Relaxed structures: YAgSeTe

In YAgSeTe, a fraction x of the Se atoms was replaced by S. Every composition used one cell of 16 atoms with 4 of these sites, and the atoms and the lattice relaxed.

YAgSeTe (C2/m), relaxed in HSE06:
{"group": "C2/m", "cell": {"a": 8.001, "b": 4.621, "c": 12.1, "beta": 102.73}, "sites": [["Ag", "4i", 0.1902, 0, 0.5705], ["Se", "4i", 0.1966, 0.5, 0.0895], ["Te", "4i", 0.1095, 0, 0.3284], ["Y", "4i", 0.1127, 0.5, 0.8382]]}

YAgSeTe (C2/m), relaxed in PBEsol:
{"group": "C2/m", "cell": {"a": 7.868, "b": 4.546, "c": 11.957, "beta": 102.66}, "sites": [["Ag", "4i", 0.1901, 0, 0.5698], ["Se", "4i", 0.1962, 0.5, 0.0883], ["Te", "4i", 0.1099, 0, 0.3298], ["Y", "4i", 0.1117, 0.5, 0.8352]]}

YAgSeTe (C2/m), relaxed in r2SCAN+D3(BJ):
{"group": "C2/m", "cell": {"a": 7.917, "b": 4.573, "c": 12.121, "beta": 102.57}, "sites": [["Ag", "4i", 0.1891, 0, 0.567], ["Se", "4i", 0.1965, 0.5, 0.0891], ["Te", "4i", 0.1095, 0, 0.3286], ["Y", "4i", 0.1122, 0.5, 0.8366]]}

Y4Ag4Se3STe4 (Pm), relaxed in PBEsol:
{"group": "Pm", "cell": {"a": 7.843, "b": 4.521, "c": 11.907, "beta": 102.69}, "sites": [["Ag", "1a", 0.1886, 0, 0.5677], ["Ag", "1a", 0.814, 0, 0.43], ["Ag", "1b", 0.3055, 0.5, 0.4304], ["Ag", "1b", 0.6905, 0.5, 0.5701], ["S", "1a", 0.6979, 0, 0.0895], ["Se", "1a", 0.3048, 0, 0.9126], ["Se", "1b", 0.1949, 0.5, 0.0897], ["Se", "1b", 0.8044, 0.5, 0.9129], ["Te", "1a", 0.1087, 0, 0.3263], ["Te", "1a", 0.8899, 0, 0.6714], ["Te", "1b", 0.3915, 0.5, 0.6712], ["Te", "1b", 0.6088, 0.5, 0.3295], ["Y", "1a", 0.3977, 0, 0.1613], ["Y", "1a", 0.6131, 0, 0.841], ["Y", "1b", 0.1128, 0.5, 0.8356], ["Y", "1b", 0.877, 0.5, 0.1607]]}

Y4Ag4Se3STe4 (Pm), relaxed in r2SCAN:
{"group": "Pm", "cell": {"a": 7.946, "b": 4.578, "c": 12.146, "beta": 102.63}, "sites": [["Ag", "1a", 0.1881, 0, 0.5651], ["Ag", "1a", 0.8156, 0, 0.4334], ["Ag", "1b", 0.3064, 0.5, 0.4328], ["Ag", "1b", 0.6886, 0.5, 0.5666], ["S", "1a", 0.698, 0, 0.0906], ["Se", "1a", 0.3052, 0, 0.9115], ["Se", "1b", 0.1954, 0.5, 0.0905], ["Se", "1b", 0.8035, 0.5, 0.9123], ["Te", "1a", 0.1078, 0, 0.3259], ["Te", "1a", 0.8903, 0, 0.6729], ["Te", "1b", 0.3917, 0.5, 0.6722], ["Te", "1b", 0.609, 0.5, 0.3277], ["Y", "1a", 0.3966, 0, 0.1592], ["Y", "1a", 0.6138, 0, 0.8424], ["Y", "1b", 0.1133, 0.5, 0.8384], ["Y", "1b", 0.8769, 0.5, 0.1586]]}

Y4Ag4Se3STe4 (Pm), relaxed in r2SCAN+D3(BJ):
{"group": "Pm", "cell": {"a": 7.891, "b": 4.547, "c": 12.07, "beta": 102.61}, "sites": [["Ag", "1a", 0.1881, 0, 0.5653], ["Ag", "1a", 0.8151, 0, 0.4329], ["Ag", "1b", 0.3067, 0.5, 0.4325], ["Ag", "1b", 0.6888, 0.5, 0.5671], ["S", "1a", 0.6979, 0, 0.0904], ["Se", "1a", 0.3053, 0, 0.9119], ["Se", "1b", 0.1952, 0.5, 0.0902], ["Se", "1b", 0.8037, 0.5, 0.9126], ["Te", "1a", 0.1081, 0, 0.3257], ["Te", "1a", 0.8903, 0, 0.6728], ["Te", "1b", 0.3916, 0.5, 0.6722], ["Te", "1b", 0.6089, 0.5, 0.328], ["Y", "1a", 0.3967, 0, 0.1602], ["Y", "1a", 0.6135, 0, 0.8414], ["Y", "1b", 0.113, 0.5, 0.8374], ["Y", "1b", 0.8772, 0.5, 0.1595]]}

Y2Ag2SeSTe2 (Cm), relaxed in HSE06:
{"group": "Cm", "cell": {"a": 7.916, "b": 4.572, "c": 12.012, "beta": 102.68}, "sites": [["Ag", "2a", 0.1903, 0, 0.5707], ["Ag", "2a", 0.3103, 0.5, 0.4312], ["S", "2a", 0.303, 0, 0.9091], ["Se", "2a", 0.1959, 0.5, 0.0875], ["Te", "2a", 0.1088, 0, 0.3263], ["Te", "2a", 0.3917, 0.5, 0.6751], ["Y", "2a", 0.1146, 0.5, 0.8439], ["Y", "2a", 0.3854, 0, 0.1561]]}

Y2Ag2SeSTe2 (Cm), relaxed in PBEsol:
{"group": "Cm", "cell": {"a": 7.791, "b": 4.501, "c": 11.871, "beta": 102.63}, "sites": [["Ag", "2a", 0.1901, 0, 0.5696], ["Ag", "2a", 0.3106, 0.5, 0.4323], ["S", "2a", 0.3031, 0, 0.9096], ["Se", "2a", 0.1956, 0.5, 0.0865], ["Te", "2a", 0.1092, 0, 0.3276], ["Te", "2a", 0.3913, 0.5, 0.6738], ["Y", "2a", 0.1139, 0.5, 0.8417], ["Y", "2a", 0.3863, 0, 0.1588]]}

Y2Ag2SeSTe2 (Cm), relaxed in r2SCAN+D3(BJ):
{"group": "Cm", "cell": {"a": 7.837, "b": 4.527, "c": 12.031, "beta": 102.53}, "sites": [["Ag", "2a", 0.1892, 0, 0.5674], ["Ag", "2a", 0.3115, 0.5, 0.4348], ["S", "2a", 0.3029, 0, 0.909], ["Se", "2a", 0.1956, 0.5, 0.0866], ["Te", "2a", 0.1088, 0, 0.3266], ["Te", "2a", 0.3917, 0.5, 0.6749], ["Y", "2a", 0.1142, 0.5, 0.8427], ["Y", "2a", 0.386, 0, 0.158]]}

Y4Ag4SeS3Te4 (Pm), relaxed in PBEsol:
{"group": "Pm", "cell": {"a": 7.769, "b": 4.478, "c": 11.802, "beta": 102.69}, "sites": [["Ag", "1a", 0.1933, 0, 0.5677], ["Ag", "1a", 0.8098, 0, 0.4304], ["Ag", "1b", 0.3112, 0.5, 0.4316], ["Ag", "1b", 0.6859, 0.5, 0.5684], ["S", "1a", 0.6969, 0, 0.089], ["S", "1b", 0.1951, 0.5, 0.0895], ["S", "1b", 0.8024, 0.5, 0.9127], ["Se", "1a", 0.3061, 0, 0.9117], ["Te", "1a", 0.107, 0, 0.3248], ["Te", "1a", 0.8922, 0, 0.6734], ["Te", "1b", 0.3919, 0.5, 0.6756], ["Te", "1b", 0.6091, 0.5, 0.3247], ["Y", "1a", 0.385, 0, 0.1576], ["Y", "1a", 0.625, 0, 0.8458], ["Y", "1b", 0.105, 0.5, 0.8455], ["Y", "1b", 0.8843, 0.5, 0.1518]]}

Y4Ag4SeS3Te4 (Pm), relaxed in r2SCAN:
{"group": "Pm", "cell": {"a": 7.869, "b": 4.534, "c": 12.03, "beta": 102.62}, "sites": [["Ag", "1a", 0.1927, 0, 0.5657], ["Ag", "1a", 0.8114, 0, 0.4332], ["Ag", "1b", 0.3115, 0.5, 0.4337], ["Ag", "1b", 0.6844, 0.5, 0.5652], ["S", "1a", 0.6974, 0, 0.0891], ["S", "1b", 0.1948, 0.5, 0.0898], ["S", "1b", 0.8027, 0.5, 0.9124], ["Se", "1a", 0.3057, 0, 0.9116], ["Te", "1a", 0.1069, 0, 0.324], ["Te", "1a", 0.8918, 0, 0.6749], ["Te", "1b", 0.3929, 0.5, 0.6761], ["Te", "1b", 0.6087, 0.5, 0.3234], ["Y", "1a", 0.3845, 0, 0.1558], ["Y", "1a", 0.6249, 0, 0.8476], ["Y", "1b", 0.1059, 0.5, 0.8469], ["Y", "1b", 0.8838, 0.5, 0.1505]]}

Y4Ag4SeS3Te4 (Pm), relaxed in r2SCAN+D3(BJ):
{"group": "Pm", "cell": {"a": 7.815, "b": 4.504, "c": 11.956, "beta": 102.61}, "sites": [["Ag", "1a", 0.1925, 0, 0.5659], ["Ag", "1a", 0.8111, 0, 0.4328], ["Ag", "1b", 0.3115, 0.5, 0.4336], ["Ag", "1b", 0.6849, 0.5, 0.5656], ["S", "1a", 0.6972, 0, 0.089], ["S", "1b", 0.1949, 0.5, 0.0897], ["S", "1b", 0.8027, 0.5, 0.9125], ["Se", "1a", 0.3058, 0, 0.9119], ["Te", "1a", 0.1068, 0, 0.3239], ["Te", "1a", 0.8919, 0, 0.6747], ["Te", "1b", 0.3927, 0.5, 0.6763], ["Te", "1b", 0.6087, 0.5, 0.3235], ["Y", "1a", 0.3848, 0, 0.1566], ["Y", "1a", 0.6246, 0, 0.8467], ["Y", "1b", 0.1057, 0.5, 0.846], ["Y", "1b", 0.8841, 0.5, 0.1513]]}

YAgSTe (C2/m), relaxed in HSE06:
{"group": "C2/m", "cell": {"a": 7.833, "b": 4.524, "c": 11.901, "beta": 102.67}, "sites": [["Ag", "4i", 0.1898, 0, 0.5693], ["S", "4i", 0.1962, 0.5, 0.0886], ["Te", "4i", 0.1075, 0, 0.3225], ["Y", "4i", 0.1168, 0.5, 0.8503]]}

YAgSTe (C2/m), relaxed in PBEsol:
{"group": "C2/m", "cell": {"a": 7.719, "b": 4.459, "c": 11.753, "beta": 102.64}, "sites": [["Ag", "4i", 0.1895, 0, 0.5681], ["S", "4i", 0.1962, 0.5, 0.0884], ["Te", "4i", 0.1078, 0, 0.3236], ["Y", "4i", 0.1162, 0.5, 0.8486]]}

YAgSTe (C2/m), relaxed in r2SCAN+D3(BJ):
{"group": "C2/m", "cell": {"a": 7.765, "b": 4.485, "c": 11.904, "beta": 102.55}, "sites": [["Ag", "4i", 0.1888, 0, 0.566], ["S", "4i", 0.1961, 0.5, 0.0883], ["Te", "4i", 0.1075, 0, 0.3226], ["Y", "4i", 0.1164, 0.5, 0.8491]]}
